Orthorhombic Ni2SnSb from first principles

The starting structure is a calculated one from the Alexandria database (agm005749427).

How was it computed?
Our DFT code relaxed the cell in r2SCAN, with our DFT code's soft PAW datasets, plane waves to 500 eV, Gaussian smearing of 0.1 eV. That geometry also served for the hybrid HSE06 (our DFT code). A copy was also relaxed with PBEsol (our DFT code).

Computing times, on virtual CPUs of a shared AMD EPYC server
Method | k-points | One run
r2SCAN (our DFT code) | 4×4×6 | 73 s on 2 CPUs
r2SCAN (VASP) | 4×4×6 | not given
PBEsol (our DFT code) | 4×4×6 | 65 s on 1 CPU
mBEEF (VASP) | 4×4×6 | not given
r2SCAN+rVV10 (our DFT code) | 4×4×6 | 72 s on 4 CPUs
HSE06 (our DFT code) | 4×4×6 | 86 s on 8 CPUs
PBEsol+DMFT (w2dynamics) | 8×6×4 | not given
One run is the wall time to compute the 16-atom cell from scratch, at fixed geometry with those k-points, plus any analysis of its bands, orbitals and charges, which differs between methods. DMFT's k-points and times are for primitive cells, which can have fewer atoms, and one run covers its bands and all the iterations of its loop.

The properties listed below are for a state with no moment on Ni. HSE06 tends to make a metal's bands too wide and its moments too large, so a GGA is often nearer to measurement. The density of states is a broadened average over interpolated bands, and can be 20% or more from the value at the Fermi level itself.

Where are the atoms?
The crystal is orthorhombic (Pbcm). Its primitive cell in extended XYZ format, in Å:
16
Lattice="7.9204 0 0 0 6.8025 0 0 0 5.0481" pbc="T T T"
Ni 0.942 5.102 0
Ni 6.978 1.701 0
Ni 6.978 1.701 2.524
Ni 0.942 5.102 2.524
Ni 4.99 5.102 0
Ni 2.93 1.701 0
Ni 2.93 1.701 2.524
Ni 4.99 5.102 2.524
Sn 2.99 4.002 1.262
Sn 4.931 2.8 3.786
Sn 2.99 6.202 3.786
Sn 4.931 0.601 1.262
Sb 1.017 0.546 1.262
Sb 6.904 6.256 3.786
Sb 1.017 2.855 3.786
Sb 6.904 3.948 1.262

What is known of its stability?
At 0 K, PBEsol finds no imaginary vibration at the zone centre.

What does the calculation predict?
Property | r2SCAN | HSE06 | PBEsol
Formation energy (eV/atom) | −0.251 | n/a | −0.325
Volume per atom (Å³) | 17.00 | n/a | 16.73
Bulk modulus (GPa) | n/a | n/a | 132
Density of states within 0.4 eV of E_F (states/eV per atom) | 0.47 | 0.38 | 0.49
Shear modulus (GPa) | n/a | n/a | 60

It has no band gap in r2SCAN. It has none in HSE06 either. Dynamical mean-field theory (PBEsol+DMFT in w2dynamics; U = 8.5 eV and J = 0.93 eV on Ni d; a static U of 2 eV on Sb p) describes the paramagnet at 600 K. Such results depend on U and J, and some true Mott insulators stay metals. The paramagnet is a Fermi liquid. It has a mass enhancement of 1.2 and no large unscreened d moment.